HgIn2PbICl3 (Cm)

This crystal was built from HgIn2PbCl4 (C2/m) by replacing 25% of the Cl by I in an ordered pattern.

How was it computed?
We optimised the atoms and lattice with plane-wave r2SCAN in VASP, keeping the symmetry. We then ran the hybrid HSE06 (VASP) on the result. For comparison we relaxed it with PBEsol (GPAW).

Computing times, on virtual CPUs of a shared Intel Xeon server
Method | k-points | One run
r2SCAN (VASP) | 7×7×3 | not given
PBEsol (GPAW) | 7×7×3 | 2.6 min on 4 CPUs
HSE06 (VASP) | 4×4×2 | not given
One run is the wall time to compute the 8-atom cell from scratch, at fixed geometry with those k-points, plus any analysis of its bands, orbitals and charges, which differs between methods.

Spin-orbit coupling is left out of the properties listed below, though the crystal holds Hg, I and Pb. The formation energy's elemental references include the I2 molecule.

What does the calculation predict?
Property | r2SCAN | HSE06 | PBEsol
Band gap (eV) | 1.59 | 1.77 | 0.95
Formation energy (eV/atom) | −0.892 | n/a | −0.756
Volume per atom (Å³) | 32.10 | n/a | 29.63
Harmonic-mean electron mass (m_e) | 0.415 | n/a | 0.344

In r2SCAN the gap is indirect; the valence edge is mainly In s, Hg s and Cl p; the conduction edge is mainly In p and Hg p.

What is known of its stability?
At 0 K, the machine-learned potential PET-OMat-S+D3(BJ) finds no imaginary vibration in a supercell of 32 atoms. Its r2SCAN energy of mixing from HgIn2PbCl4 and HgIn2PbI4 in the C2/m structure is +6 meV/atom.

Where are the atoms?
The crystal is monoclinic (Cm). Its primitive cell in JSON:
{"lattice_angstrom": [[6.5608, -2.1984, -0.0419], [6.5608, 2.1984, -0.0419], [-3.5091, 0.0, 8.9259]], "species": ["I", "Cl", "Cl", "Cl", "In", "In", "Hg", "Pb"], "fractional": [[0.1543, 0.1543, 0.331], [0.8336, 0.8336, 0.6852], [0.3745, 0.3745, 0.0432], [0.6347, 0.6347, 0.9493], [0.1903, 0.1903, 0.7107], [0.8238, 0.8238, 0.2797], [0.49, 0.49, 0.5185], [0.9988, 0.9988, 0.9824]]}